Relaxed structures: Y12Sc12ON23

A second O atom was put on N sites at different distances from the first, in O-doped YScN2. All runs used one cell of 48 atoms, in which the atoms and the lattice relaxed.

Y12Sc12ON23 (C2), relaxed in r2SCAN:
{"group": "C2", "cell": {"a": 10.545, "b": 14.065, "c": 9.448, "beta": 116.62}, "sites": [["N", "2a", 0, 0.1726, 0], ["N", "2a", 0, 0.4992, 0], ["N", "2a", 0, 0.8263, 0], ["N", "2b", 0, 0.4979, 0.5], ["N", "2b", 0, 0.8274, 0.5], ["N", "4c", 0.0002, 0.3259, 0.2511], ["N", "4c", 0.0009, 0.001, 0.2506], ["N", "4c", 0.0019, 0.673, 0.2511], ["N", "4c", 0.2468, 0.3388, 0.6234], ["N", "4c", 0.2472, 0.1605, 0.8734], ["N", "4c", 0.2486, 0.1606, 0.3745], ["N", "4c", 0.2487, 0.0009, 0.6243], ["N", "4c", 0.249, 0.8396, 0.8745], ["N", "4c", 0.2497, 0.5002, 0.8749], ["O", "2b", 0, 0.1711, 0.5], ["Sc", "2a", 0, 0.3349, 0], ["Sc", "2a", 0, 0.6671, 0], ["Sc", "2b", 0, 0.3392, 0.5], ["Sc", "2b", 0, 0.6672, 0.5], ["Sc", "4c", 0.0003, 0.1662, 0.7591], ["Sc", "4c", 0.0008, 0.8329, 0.7506], ["Sc", "4c", 0.2488, 0.0003, 0.3741], ["Sc", "4c", 0.2494, 0, 0.875], ["Y", "2a", 0, 0.9983, 0], ["Y", "2b", 0, 0.9979, 0.5], ["Y", "4c", 0.0003, 0.5005, 0.2496], ["Y", "4c", 0.2486, 0.6672, 0.8743], ["Y", "4c", 0.2493, 0.3328, 0.8746], ["Y", "4c", 0.2494, 0.3327, 0.3747], ["Y", "4c", 0.2499, 0.1674, 0.6249]]}

Y12Sc12ON23 (C2), relaxed in PBEsol:
{"group": "C2", "cell": {"a": 10.467, "b": 13.961, "c": 9.374, "beta": 116.61}, "sites": [["N", "2a", 0, 0.1723, 0], ["N", "2a", 0, 0.4992, 0], ["N", "2a", 0, 0.8266, 0], ["N", "2b", 0, 0.4981, 0.5], ["N", "2b", 0, 0.8277, 0.5], ["N", "4c", 0.0002, 0.3261, 0.2511], ["N", "4c", 0.0009, 0.001, 0.2506], ["N", "4c", 0.0018, 0.6727, 0.2511], ["N", "4c", 0.2469, 0.3388, 0.6234], ["N", "4c", 0.2473, 0.1607, 0.8735], ["N", "4c", 0.2486, 0.1607, 0.3745], ["N", "4c", 0.2487, 0.0009, 0.6244], ["N", "4c", 0.2491, 0.8395, 0.8745], ["N", "4c", 0.2497, 0.5001, 0.8749], ["O", "2b", 0, 0.171, 0.5], ["Sc", "2a", 0, 0.3349, 0], ["Sc", "2a", 0, 0.6668, 0], ["Sc", "2b", 0, 0.3388, 0.5], ["Sc", "2b", 0, 0.667, 0.5], ["Sc", "4c", 0.0003, 0.166, 0.7586], ["Sc", "4c", 0.0006, 0.8332, 0.7504], ["Sc", "4c", 0.249, 0.0002, 0.3742], ["Sc", "4c", 0.2496, 0.9999, 0.8751], ["Y", "2a", 0, 0.9985, 0], ["Y", "2b", 0, 0.9981, 0.5], ["Y", "4c", 0.0003, 0.5005, 0.2497], ["Y", "4c", 0.2486, 0.6673, 0.8743], ["Y", "4c", 0.2494, 0.3327, 0.3747], ["Y", "4c", 0.2494, 0.3327, 0.8747], ["Y", "4c", 0.2498, 0.1675, 0.6249]]}

Y6Sc6ON11 (P-1), close pair, relaxed in r2SCAN:
{"group": "P-1", "cell": {"a": 8.783, "b": 8.785, "c": 9.445, "alpha": 105.61, "beta": 105.56, "gamma": 106.35}, "sites": [["N", "1a", 0, 0, 0], ["N", "1b", 0, 0, 0.5], ["N", "2i", 0.076, 0.4203, 0.1239], ["N", "2i", 0.0786, 0.4252, 0.6261], ["N", "2i", 0.1616, 0.8402, 0.2501], ["N", "2i", 0.1674, 0.8447, 0.7534], ["N", "2i", 0.2508, 0.2476, 0.3743], ["N", "2i", 0.2535, 0.2481, 0.8753], ["N", "2i", 0.3413, 0.6627, 0.5012], ["N", "2i", 0.3434, 0.6663, 0.0022], ["N", "2i", 0.4232, 0.0773, 0.626], ["N", "2i", 0.4991, 0.4975, 0.249], ["O", "2i", 0.422, 0.0776, 0.123], ["Sc", "1e", 0.5, 0.5, 0], ["Sc", "1h", 0.5, 0.5, 0.5], ["Sc", "2i", 0.001, 0.0003, 0.2511], ["Sc", "2i", 0.0818, 0.4168, 0.8743], ["Sc", "2i", 0.0835, 0.4181, 0.3756], ["Sc", "2i", 0.4099, 0.0896, 0.8658], ["Sc", "2i", 0.4149, 0.0857, 0.3842], ["Y", "2i", 0.1664, 0.8319, 0.4996], ["Y", "2i", 0.168, 0.8332, 0.0003], ["Y", "2i", 0.2473, 0.252, 0.1252], ["Y", "2i", 0.2482, 0.2525, 0.6244], ["Y", "2i", 0.3319, 0.6663, 0.2495], ["Y", "2i", 0.3332, 0.6681, 0.7503]]}

Y6Sc6ON11 (P-1), close pair, relaxed in PBEsol:
{"group": "P-1", "cell": {"a": 8.719, "b": 8.721, "c": 9.373, "alpha": 105.6, "beta": 105.55, "gamma": 106.37}, "sites": [["N", "1a", 0, 0, 0], ["N", "1b", 0, 0, 0.5], ["N", "2i", 0.0762, 0.4201, 0.1239], ["N", "2i", 0.0787, 0.4249, 0.6261], ["N", "2i", 0.1616, 0.8399, 0.2501], ["N", "2i", 0.1673, 0.8445, 0.7533], ["N", "2i", 0.2508, 0.2476, 0.3743], ["N", "2i", 0.2534, 0.2482, 0.8753], ["N", "2i", 0.3411, 0.6626, 0.5011], ["N", "2i", 0.3432, 0.6662, 0.0021], ["N", "2i", 0.4231, 0.0774, 0.626], ["N", "2i", 0.4991, 0.4975, 0.249], ["O", "2i", 0.4219, 0.0776, 0.1231], ["Sc", "1e", 0.5, 0.5, 0], ["Sc", "1h", 0.5, 0.5, 0.5], ["Sc", "2i", 0.001, 0.0004, 0.2512], ["Sc", "2i", 0.0821, 0.4166, 0.8744], ["Sc", "2i", 0.0836, 0.4177, 0.3755], ["Sc", "2i", 0.4103, 0.0894, 0.8662], ["Sc", "2i", 0.415, 0.0857, 0.3836], ["Y", "2i", 0.1664, 0.8318, 0.4995], ["Y", "2i", 0.1681, 0.8333, 0.0004], ["Y", "2i", 0.2474, 0.2519, 0.1252], ["Y", "2i", 0.2483, 0.2524, 0.6245], ["Y", "2i", 0.3318, 0.6663, 0.2496], ["Y", "2i", 0.3332, 0.6682, 0.7503]]}

Y6Sc6ON11 (C2), middle pair, relaxed in r2SCAN:
{"group": "C2", "cell": {"a": 10.546, "b": 14.065, "c": 9.422, "beta": 116.5}, "sites": [["N", "2a", 0, 0.8271, 0], ["N", "2b", 0, 0.1728, 0.5], ["N", "2b", 0, 0.4995, 0.5], ["N", "2b", 0, 0.8264, 0.5], ["N", "4c", 0.0004, 0.3267, 0.7528], ["N", "4c", 0.0018, 0.6722, 0.7525], ["N", "4c", 0.0028, 0.0009, 0.7516], ["N", "4c", 0.2439, 0.3394, 0.1219], ["N", "4c", 0.2462, 0.1603, 0.3728], ["N", "4c", 0.2483, 0.8399, 0.3742], ["N", "4c", 0.2488, 0.6601, 0.124], ["N", "4c", 0.2489, 0.5001, 0.3725], ["N", "4c", 0.249, 0.0008, 0.1226], ["O", "2a", 0, 0.1728, 0], ["O", "2a", 0, 0.4963, 0], ["Sc", "2a", 0, 0.3337, 0], ["Sc", "2a", 0, 0.6725, 0], ["Sc", "2b", 0, 0.3348, 0.5], ["Sc", "2b", 0, 0.6668, 0.5], ["Sc", "4c", 0.002, 0.1666, 0.2605], ["Sc", "4c", 0.0027, 0.8329, 0.2528], ["Sc", "4c", 0.2412, 0.0001, 0.8701], ["Sc", "4c", 0.2498, 0.5, 0.6244], ["Y", "2a", 0, 0.9979, 0], ["Y", "2b", 0, 0.9986, 0.5], ["Y", "4c", 0, 0.5002, 0.2508], ["Y", "4c", 0.2486, 0.6673, 0.3739], ["Y", "4c", 0.2488, 0.333, 0.8747], ["Y", "4c", 0.249, 0.6672, 0.8749], ["Y", "4c", 0.2496, 0.3325, 0.3744]]}

Y6Sc6ON11 (C2), middle pair, relaxed in PBEsol:
{"group": "C2", "cell": {"a": 10.466, "b": 13.964, "c": 9.35, "beta": 116.5}, "sites": [["N", "2a", 0, 0.8274, 0], ["N", "2b", 0, 0.1727, 0.5], ["N", "2b", 0, 0.4995, 0.5], ["N", "2b", 0, 0.8265, 0.5], ["N", "4c", 0.0004, 0.3269, 0.7527], ["N", "4c", 0.0018, 0.6721, 0.7525], ["N", "4c", 0.0027, 0.0009, 0.7516], ["N", "4c", 0.2441, 0.3393, 0.122], ["N", "4c", 0.2463, 0.1605, 0.3729], ["N", "4c", 0.2483, 0.8398, 0.3742], ["N", "4c", 0.2487, 0.6602, 0.124], ["N", "4c", 0.2489, 0.5001, 0.3726], ["N", "4c", 0.249, 0.0008, 0.1227], ["O", "2a", 0, 0.1728, 0], ["O", "2a", 0, 0.4965, 0], ["Sc", "2a", 0, 0.3337, 0], ["Sc", "2a", 0, 0.672, 0], ["Sc", "2b", 0, 0.3348, 0.5], ["Sc", "2b", 0, 0.6666, 0.5], ["Sc", "4c", 0.0019, 0.1664, 0.2599], ["Sc", "4c", 0.0024, 0.833, 0.2525], ["Sc", "4c", 0.2417, 0.0001, 0.8703], ["Sc", "4c", 0.2497, 0.5, 0.6243], ["Y", "2a", 0, 0.9981, 0], ["Y", "2b", 0, 0.9987, 0.5], ["Y", "4c", 0.0001, 0.5002, 0.2506], ["Y", "4c", 0.2488, 0.6674, 0.374], ["Y", "4c", 0.2489, 0.3329, 0.8747], ["Y", "4c", 0.2492, 0.6673, 0.8749], ["Y", "4c", 0.2497, 0.3325, 0.3746]]}

Y6Sc6ON11 (P1), far pair, relaxed in r2SCAN:
48
Lattice="-2.3608 -7.0226 -4.7095 -2.361 7.0212 -4.7074 9.4452 -0.0001 -0.0008" pbc="T T T"
N 0.001 0.012 -9.394
N 4.723 0.012 -9.404
Y -2.361 -2.37 -7.058
Y 2.362 -2.372 -7.059
N 4.718 -2.238 -7.064
N -2.36 0.012 -7.076
Sc -0.085 0.002 -7.074
O 2.363 0 -7.06
Sc 4.807 -0.002 -7.07
N 0.003 2.239 -7.083
N 4.72 2.238 -7.081
Y -2.361 2.37 -7.062
N 0.005 -2.248 -7.041
Y 2.362 2.37 -7.048
Sc 2.444 -4.694 -4.709
Sc 7.002 -4.692 -4.706
O 0.002 -4.619 -4.712
N 4.722 -4.618 -4.698
N -2.351 -2.441 -4.709
N 2.352 -2.425 -4.717
Sc -0.002 -2.261 -4.712
Sc 4.725 -2.315 -4.713
N 0.003 -0.024 -4.73
Y 2.367 0.005 -4.693
N 4.721 -0.009 -4.723
Y 7.08 0.005 -4.697
Sc -0.003 2.342 -4.71
Sc 4.726 2.339 -4.712
N -2.36 2.425 -4.723
N 2.36 2.41 -4.701
N 0.001 4.603 -4.711
N 4.722 4.603 -4.698
Sc 2.361 4.68 -4.711
Sc 7.084 4.679 -4.702
Y 0 6.991 -4.725
Y 4.723 6.998 -4.721
Y 2.361 -2.351 -2.362
Y 7.085 -2.351 -2.359
N 0.001 -2.263 -2.383
N 2.366 0.012 -2.359
Sc 4.727 -0.002 -2.351
Y 7.085 2.349 -2.367
Y 2.361 2.351 -2.357
N 4.722 -2.271 -2.347
Sc -0.004 0.003 -2.345
N 7.08 0.001 -2.341
N 0.003 2.254 -2.337
N 4.72 2.271 -2.328

Y6Sc6ON11 (P1), far pair, relaxed in PBEsol:
48
Lattice="-2.3426 -6.9729 -4.674 -2.3428 6.9717 -4.6721 9.3726 -0.0001 -0.0009" pbc="T T T"
N 0.001 0.012 -9.325
N 4.687 0.011 -9.334
Y -2.343 -2.352 -7.006
Y 2.345 -2.353 -7.006
N 0.005 -2.234 -6.99
N 4.682 -2.224 -7.011
N -2.342 0.011 -7.022
Sc -0.079 0.002 -7.019
O 2.345 0 -7.007
Sc 4.765 -0.002 -7.015
N 0.003 2.225 -7.029
N 4.684 2.224 -7.027
Y -2.343 2.353 -7.01
Y 2.344 2.352 -6.995
Sc 2.421 -4.662 -4.674
Sc 6.953 -4.661 -4.671
O 0.002 -4.586 -4.677
N 4.686 -4.587 -4.663
N -2.333 -2.422 -4.673
N 2.334 -2.406 -4.682
Sc -0.002 -2.25 -4.675
Sc 4.69 -2.3 -4.677
N 0.003 -0.022 -4.693
Y 2.348 0.005 -4.66
N 4.685 -0.009 -4.687
Y 7.026 0.005 -4.662
Sc -0.003 2.323 -4.674
Sc 4.69 2.321 -4.676
N -2.342 2.406 -4.687
N 2.342 2.391 -4.666
N 0.001 4.574 -4.675
Sc 2.343 4.649 -4.675
N 4.686 4.572 -4.663
Sc 7.031 4.648 -4.668
Y 0 6.944 -4.688
Y 4.687 6.95 -4.683
N 0.001 -2.248 -2.364
Y 2.344 -2.335 -2.344
N 4.686 -2.257 -2.329
Y 7.03 -2.335 -2.34
Sc -0.004 0.002 -2.329
N 2.347 0.011 -2.342
Sc 4.691 -0.002 -2.335
N 7.026 0.001 -2.324
N 0.002 2.24 -2.321
Y 2.343 2.335 -2.338
N 4.684 2.256 -2.312
Y 7.03 2.334 -2.348
